Relaxed structures: Hf3TiSe6Te2

In Hf3TiSe6Te2, one Se atom in 24 (next to 3 Hf) was replaced by Sb or I. All runs used one cell of 48 atoms, in which the atoms and the lattice relaxed.

Hf3TiSe6Te2 (P2/m), relaxed in HSE06+D3(BJ):
{"group": "P2/m", "cell": {"a": 6.399, "b": 3.684, "c": 12.186, "beta": 90.28}, "sites": [["Hf", "1a", 0, 0, 0], ["Hf", "1c", 0, 0, 0.5], ["Hf", "1h", 0.5, 0.5, 0.5], ["Se", "2m", 0.3313, 0, 0.3715], ["Se", "2m", 0.3435, 0, 0.8781], ["Se", "2n", 0.1799, 0.5, 0.1256], ["Te", "2n", 0.1681, 0.5, 0.6527], ["Ti", "1e", 0.5, 0.5, 0]]}

Sb substituting for Se (next to 3 Hf) in Hf3TiSe6Te2 (P2/m), 1 in 24, relaxed in r2SCAN+D3(BJ):
48
Lattice="-6.4717 -7.5051 -0.0231 -6.4717 7.5051 -0.0231 6.4273 0 -12.72" pbc="T T T"
Hf -0.051 -3.747 -12.739
Hf -0.054 0 -12.741
Hf 6.417 0 -12.708
Hf -0.051 3.747 -12.739
Se 2.169 -3.747 -11.255
Se -4.303 0 -11.279
Se 2.166 0 -11.258
Se 2.169 3.747 -11.255
Se -1.197 -5.626 -11.224
Se -1.193 -1.877 -11.224
Se -1.193 1.877 -11.224
Se -1.197 5.626 -11.224
Te -5.408 -1.874 -8.265
Te -5.408 1.874 -8.265
Te 1.053 -1.882 -8.248
Te 1.053 1.882 -8.248
Se -8.639 0 -7.96
Se -2.168 -3.743 -7.942
Se -2.163 0 -7.94
Se -2.168 3.743 -7.942
Hf -3.259 -5.62 -6.416
Hf -6.49 -3.737 -6.41
Hf -3.244 -1.875 -6.394
Hf -6.484 0 -6.405
Hf -0.018 0 -6.401
Hf -3.244 1.875 -6.394
Hf -6.49 3.737 -6.41
Hf -3.259 5.62 -6.416
Se -4.343 -3.737 -4.852
Se -4.336 0 -4.853
Se -4.343 3.737 -4.852
Te -7.581 -1.868 -4.548
Te -1.077 -1.885 -4.525
Sb 2.139 0 -4.494
Te -7.581 1.868 -4.548
Te -1.077 1.885 -4.525
Se -5.329 -5.629 -1.53
Se -8.689 -3.751 -1.512
Se -5.33 -1.875 -1.54
Se -8.694 0 -1.509
Se -2.214 0 -1.489
Se -5.33 1.875 -1.54
Se -8.689 3.751 -1.512
Se -5.329 5.629 -1.53
Ti -9.72 -1.876 -0.039
Ti -3.244 -1.877 -0.014
Ti -9.72 1.876 -0.039
Ti -3.244 1.877 -0.014

Sb substituting for Se (next to 3 Hf) in Hf3TiSe6Te2 (P2/m), 1 in 24, relaxed in rVV10:
48
Lattice="-6.5419 -7.5881 -0.021 -6.5419 7.5881 -0.021 6.5013 0 -12.731" pbc="T T T"
Hf -0.051 -3.786 -12.747
Hf -0.048 0 -12.749
Hf 6.485 0 -12.712
Hf -0.051 3.786 -12.747
Se -4.343 0 -11.253
Se -1.206 -5.687 -11.199
Se 2.197 -3.787 -11.234
Se -1.199 -1.897 -11.198
Se 2.196 0 -11.238
Se -1.199 1.897 -11.198
Se 2.197 3.787 -11.234
Se -1.206 5.687 -11.199
Te -5.466 -1.895 -8.301
Te 1.067 -1.902 -8.288
Te -5.466 1.895 -8.301
Te 1.067 1.902 -8.288
Se -2.189 -3.784 -7.981
Se -8.73 0 -7.997
Se -2.187 0 -7.978
Se -2.189 3.784 -7.981
Hf -3.287 -5.679 -6.427
Hf -6.554 -3.78 -6.412
Hf -3.279 -1.896 -6.395
Hf -6.55 0 -6.405
Hf -0.021 0 -6.411
Hf -3.279 1.896 -6.395
Hf -6.554 3.78 -6.412
Hf -3.287 5.679 -6.427
Se -4.385 -3.781 -4.82
Se -4.38 0 -4.82
Se -4.385 3.781 -4.82
Te -7.661 -1.89 -4.517
Te -1.086 -1.905 -4.496
Sb 2.164 0 -4.46
Te -7.661 1.89 -4.517
Te -1.086 1.905 -4.496
Se -5.386 -5.692 -1.558
Se -5.388 -1.896 -1.573
Se -5.388 1.896 -1.573
Se -5.386 5.692 -1.558
Se -8.783 -3.792 -1.541
Se -8.791 0 -1.534
Se -2.236 0 -1.521
Se -8.783 3.792 -1.541
Ti -9.831 -1.897 -0.032
Ti -3.281 -1.9 -0.017
Ti -9.831 1.897 -0.032
Ti -3.281 1.9 -0.017

Sb substituting for Se (next to 3 Hf) in Hf3TiSe6Te2 (P2/m), 1 in 24, relaxed in HSE06+D3(BJ):
48
Lattice="-6.3645 -7.3815 -0.0201 -6.3645 7.3815 -0.0201 6.3248 0 -12.2005" pbc="T T T"
Hf 6.316 0 -12.185
Se -1.186 -5.532 -10.689
Se 2.15 -3.684 -10.727
Se -1.178 -1.847 -10.691
Se -4.211 0 -10.743
Se 2.147 0 -10.731
Se -1.178 1.847 -10.691
Se 2.15 3.684 -10.727
Se -1.186 5.532 -10.689
Te 1.035 -1.853 -7.989
Te -5.317 -1.844 -8
Te -5.317 1.844 -8
Te 1.035 1.853 -7.989
Se -2.134 -3.681 -7.702
Se -8.493 0 -7.722
Se -2.13 0 -7.699
Se -2.134 3.681 -7.702
Hf -3.204 -5.529 -6.153
Hf -3.204 5.529 -6.153
Hf -6.382 -3.675 -6.14
Hf -3.188 -1.845 -6.124
Hf -6.376 0 -6.137
Hf -0.017 0 -6.137
Hf -3.188 1.845 -6.124
Hf -6.382 3.675 -6.14
Se -4.267 -3.68 -4.561
Se -4.261 0 -4.56
Se -4.267 3.68 -4.561
Te -1.061 -1.854 -4.255
Te -7.454 -1.839 -4.278
Te -7.454 1.839 -4.278
Te -1.061 1.854 -4.255
Sb 2.104 0 -4.232
Se -5.23 -1.844 -1.556
Se -5.23 1.844 -1.556
Se -5.225 -5.541 -1.541
Se -8.559 -3.689 -1.521
Se -8.569 0 -1.514
Se -2.187 0 -1.499
Se -8.559 3.689 -1.521
Se -5.225 5.541 -1.541
Hf -6.37 -3.686 -0.022
Ti -9.557 -1.845 -0.03
Ti -3.186 -1.846 -0.016
Hf -6.374 0 -0.025
Ti -9.557 1.845 -0.03
Ti -3.186 1.846 -0.016
Hf -6.37 3.686 -0.022

I substituting for Se (next to 3 Hf) in Hf3TiSe6Te2 (P2/m), 1 in 24, relaxed in r2SCAN+D3(BJ):
48
Lattice="-6.5193 -7.5023 -0.0136 -6.5193 7.5023 -0.0136 6.4928 0 -12.7034" pbc="T T T"
Hf -0.034 -3.745 -12.7
Ti -3.288 -1.878 -12.705
Ti 3.231 -1.877 -12.706
Hf -0.018 0 -12.706
Hf 6.483 0 -12.685
Ti -3.288 1.878 -12.705
Ti 3.231 1.877 -12.706
Hf -0.034 3.745 -12.7
Se -1.188 -5.626 -11.19
Se 2.198 -3.747 -11.224
Se -1.18 -1.872 -11.185
Se -4.323 0 -11.239
Se 2.203 0 -11.231
Se -1.18 1.872 -11.185
Se 2.198 3.747 -11.224
Se -1.188 5.626 -11.19
Te -5.45 -1.879 -8.248
Te 1.1 -1.848 -8.206
Te 1.1 1.848 -8.206
Te -5.45 1.879 -8.248
Se -2.154 -3.707 -7.949
Se -8.723 0 -7.904
Se -2.213 0 -7.949
Se -2.154 3.707 -7.949
Hf -3.184 -5.517 -6.449
Hf 0.016 -3.726 -6.371
Hf -3.307 -1.859 -6.375
Hf -6.535 0 -6.393
Hf -0.13 0 -6.423
Hf -3.307 1.859 -6.375
Hf 0.016 3.726 -6.371
Hf -3.184 5.517 -6.449
Se -4.353 -3.75 -4.843
Se -4.385 0 -4.83
Se -4.353 3.75 -4.843
I 2.16 0 -4.563
Te -7.605 -1.895 -4.54
Te -1.123 -1.871 -4.525
Te -7.605 1.895 -4.54
Te -1.123 1.871 -4.525
Se -5.377 -5.619 -1.505
Se -8.75 -3.746 -1.483
Se -5.372 -1.877 -1.52
Se -8.743 0 -1.472
Se -2.228 0 -1.474
Se -5.372 1.877 -1.52
Se -8.75 3.746 -1.483
Se -5.377 5.619 -1.505

I substituting for Se (next to 3 Hf) in Hf3TiSe6Te2 (P2/m), 1 in 24, relaxed in rVV10:
48
Lattice="-6.5915 -7.5906 -0.0124 -6.5915 7.5906 -0.0124 6.5671 0 -12.7324" pbc="T T T"
Hf -0.034 -3.788 -12.727
Ti -3.325 -1.898 -12.736
Ti 3.267 -1.901 -12.737
Hf -0.014 0 -12.732
Hf 6.554 0 -12.716
Ti -3.325 1.898 -12.736
Ti 3.267 1.901 -12.737
Hf -0.034 3.788 -12.727
Se -1.198 -5.692 -11.188
Se 2.228 -3.791 -11.224
Se -1.19 -1.894 -11.182
Se -4.366 0 -11.239
Se 2.235 0 -11.231
Se -1.19 1.894 -11.182
Se 2.228 3.791 -11.224
Se -1.198 5.692 -11.188
Te -5.508 -1.902 -8.291
Te 1.113 -1.871 -8.251
Te -5.508 1.902 -8.291
Te 1.113 1.871 -8.251
Se -2.176 -3.746 -7.995
Se -2.243 0 -7.994
Se -2.176 3.746 -7.995
Se -8.818 0 -7.95
Hf -3.211 -5.577 -6.468
Hf -3.211 5.577 -6.468
Hf -6.572 -3.823 -6.394
Hf -3.346 -1.88 -6.381
Hf -6.608 0 -6.404
Hf -0.138 0 -6.441
Hf -3.346 1.88 -6.381
Hf -6.572 3.823 -6.394
Se -4.399 -3.796 -4.82
Se -4.435 0 -4.804
Se -4.399 3.796 -4.82
I 2.185 0 -4.555
Te -7.688 -1.917 -4.519
Te -1.134 -1.892 -4.504
Te -7.688 1.917 -4.519
Te -1.134 1.892 -4.504
Se -5.43 -1.899 -1.551
Se -5.43 1.899 -1.551
Se -5.436 -5.683 -1.534
Se -8.848 -3.79 -1.514
Se -8.837 0 -1.5
Se -2.254 0 -1.506
Se -8.848 3.79 -1.514
Se -5.436 5.683 -1.534

I substituting for Se (next to 3 Hf) in Hf3TiSe6Te2 (P2/m), 1 in 24, relaxed in HSE06+D3(BJ):
48
Lattice="-6.4105 -7.3725 -0.0082 -6.4105 7.3725 -0.0082 6.3939 0 -12.2302" pbc="T T T"
Hf -0.025 -3.677 -12.221
Ti -3.223 -1.845 -12.226
Ti 3.189 -1.846 -12.232
Hf -0.002 0 -12.228
Hf 6.383 0 -12.213
Ti -3.223 1.845 -12.226
Ti 3.189 1.846 -12.232
Hf -0.025 3.677 -12.221
Se -1.172 -5.528 -10.698
Se 2.185 -3.682 -10.738
Se -1.163 -1.837 -10.693
Se -4.228 0 -10.749
Se 2.193 0 -10.745
Se -1.163 1.837 -10.693
Se 2.185 3.682 -10.738
Se -1.172 5.528 -10.698
Te -5.352 -1.846 -8.005
Te 1.083 -1.821 -7.978
Te -5.352 1.846 -8.005
Te 1.083 1.821 -7.978
Se -2.116 -3.641 -7.729
Se -8.569 0 -7.691
Se -2.175 0 -7.728
Se -2.116 3.641 -7.729
Hf -3.132 -5.43 -6.205
Hf -0.115 0 -6.183
Hf -3.132 5.43 -6.205
Hf 0.017 -3.662 -6.129
Hf -3.245 -1.828 -6.128
Hf -6.422 0 -6.143
Hf -3.245 1.828 -6.128
Hf 0.017 3.662 -6.129
Se -4.275 -3.69 -4.571
Se -4.306 0 -4.556
Se -4.275 3.69 -4.571
Te -7.48 -1.861 -4.285
Te -1.099 -1.837 -4.274
I 2.131 0 -4.338
Te -1.099 1.837 -4.274
Te -7.48 1.861 -4.285
Se -5.276 -5.518 -1.512
Se -8.617 -3.68 -1.489
Se -5.267 -1.845 -1.532
Se -8.604 0 -1.473
Se -2.204 0 -1.485
Se -5.267 1.845 -1.532
Se -8.617 3.68 -1.489
Se -5.276 5.518 -1.512
